Relaxed structures: HfTiGe

Biaxial strain was applied to HfTiGe in the (110) plane. Positive strain is tensile. Indices refer to the conventional cell of the ordered crystal (P4/nmm). The atoms and the rest of the lattice relaxed, so that the only stress is the imposed one.

HfTiGe (P4/nmm), relaxed in LAK (VASP):
{"group": "P4/nmm", "origin": 2, "cell": {"a": 3.841, "c": 7.393}, "sites": [["Ge", "2c", 0.25, 0.25, 0.2614], ["Hf", "2c", 0.25, 0.25, 0.6427], ["Ti", "2a", 0.25, 0.75, 0]]}

HfTiGe (P4/nmm), relaxed in rMS-RPBEl (VASP):
{"group": "P4/nmm", "origin": 2, "cell": {"a": 3.798, "c": 7.349}, "sites": [["Ge", "2c", 0.25, 0.25, 0.2648], ["Hf", "2c", 0.25, 0.25, 0.6424], ["Ti", "2a", 0.25, 0.75, 0]]}

HfTiGe (P4/nmm), +1% biaxial strain in the (110) plane, relaxed in r2SCAN (VASP):
{"group": "Cmme", "cell": {"a": 5.334, "b": 5.418, "c": 7.416}, "sites": [["Ge", "4g", 0, 0.25, 0.2622], ["Hf", "4g", 0, 0.25, 0.6415], ["Ti", "4a", 0.25, 0, 0]]}

HfTiGe (P4/nmm), +1% biaxial strain in the (110) plane, relaxed in PBEsol (VASP):
{"group": "Cmme", "cell": {"a": 5.282, "b": 5.366, "c": 7.388}, "sites": [["Ge", "4g", 0, 0.25, 0.2614], ["Hf", "4g", 0, 0.25, 0.6401], ["Ti", "4a", 0.25, 0, 0]]}

HfTiGe (P4/nmm), +1% biaxial strain in the (110) plane, relaxed in rMS-RPBEl (VASP):
{"group": "Cmme", "cell": {"a": 5.338, "b": 5.425, "c": 7.434}, "sites": [["Ge", "4g", 0, 0.25, 0.2627], ["Hf", "4g", 0, 0.25, 0.6413], ["Ti", "4a", 0.25, 0, 0]]}

HfTiGe (P4/nmm), +2% biaxial strain in the (110) plane, relaxed in r2SCAN (VASP):
{"group": "Cmme", "cell": {"a": 5.304, "b": 5.472, "c": 7.49}, "sites": [["Ge", "4g", 0, 0.25, 0.2617], ["Hf", "4g", 0, 0.25, 0.6407], ["Ti", "4a", 0.25, 0, 0]]}

HfTiGe (P4/nmm), +2% biaxial strain in the (110) plane, relaxed in PBEsol (VASP):
{"group": "Cmme", "cell": {"a": 5.253, "b": 5.419, "c": 7.461}, "sites": [["Ge", "4g", 0, 0.25, 0.261], ["Hf", "4g", 0, 0.25, 0.6391], ["Ti", "4a", 0.25, 0, 0]]}

HfTiGe (P4/nmm), +2% biaxial strain in the (110) plane, relaxed in rMS-RPBEl (VASP):
{"group": "Cmme", "cell": {"a": 5.311, "b": 5.479, "c": 7.508}, "sites": [["Ge", "4g", 0, 0.25, 0.2634], ["Hf", "4g", 0, 0.25, 0.6407], ["Ti", "4a", 0.25, 0, 0]]}

HfTiGe (P4/nmm), +3% biaxial strain in the (110) plane, relaxed in r2SCAN (VASP):
{"group": "Cmme", "cell": {"a": 5.276, "b": 5.526, "c": 7.563}, "sites": [["Ge", "4g", 0, 0.25, 0.2611], ["Hf", "4g", 0, 0.25, 0.6397], ["Ti", "4a", 0.25, 0, 0]]}

HfTiGe (P4/nmm), +3% biaxial strain in the (110) plane, relaxed in PBEsol (VASP):
{"group": "Cmme", "cell": {"a": 5.225, "b": 5.472, "c": 7.534}, "sites": [["Ge", "4g", 0, 0.25, 0.2604], ["Hf", "4g", 0, 0.25, 0.6381], ["Ti", "4a", 0.25, 0, 0]]}

HfTiGe (P4/nmm), +3% biaxial strain in the (110) plane, relaxed in LAK (VASP):
{"group": "Cmme", "cell": {"a": 5.347, "b": 5.595, "c": 7.615}, "sites": [["Ge", "4g", 0, 0.25, 0.26], ["Hf", "4g", 0, 0.25, 0.6405], ["Ti", "4a", 0.25, 0, 0]]}

HfTiGe (P4/nmm), +3% biaxial strain in the (110) plane, relaxed in rMS-RPBEl (VASP):
{"group": "Cmme", "cell": {"a": 5.282, "b": 5.533, "c": 7.581}, "sites": [["Ge", "4g", 0, 0.25, 0.2586], ["Hf", "4g", 0, 0.25, 0.6388], ["Ti", "4a", 0.25, 0, 0]]}

HfTiGe (P4/nmm), +3% biaxial strain in the (110) plane, other dimensions held, relaxed in r2SCAN (VASP):
{"group": "Cmme", "cell": {"a": 5.365, "b": 5.526, "c": 7.563}, "sites": [["Ge", "4g", 0, 0.25, 0.2617], ["Hf", "4g", 0, 0.25, 0.6414], ["Ti", "4a", 0.25, 0, 0]]}

HfTiGe (P4/nmm), +3% biaxial strain in the (110) plane, other dimensions held, relaxed in PBEsol (VASP):
{"group": "Cmme", "cell": {"a": 5.313, "b": 5.472, "c": 7.534}, "sites": [["Ge", "4g", 0, 0.25, 0.2609], ["Hf", "4g", 0, 0.25, 0.6398], ["Ti", "4a", 0.25, 0, 0]]}

HfTiGe (P4/nmm), +3% biaxial strain in the (110) plane, other dimensions held, relaxed in rMS-RPBEl (VASP):
{"group": "Cmme", "cell": {"a": 5.372, "b": 5.533, "c": 7.581}, "sites": [["Ge", "4g", 0, 0.25, 0.2656], ["Hf", "4g", 0, 0.25, 0.6419], ["Ti", "4a", 0.25, 0, 0]]}
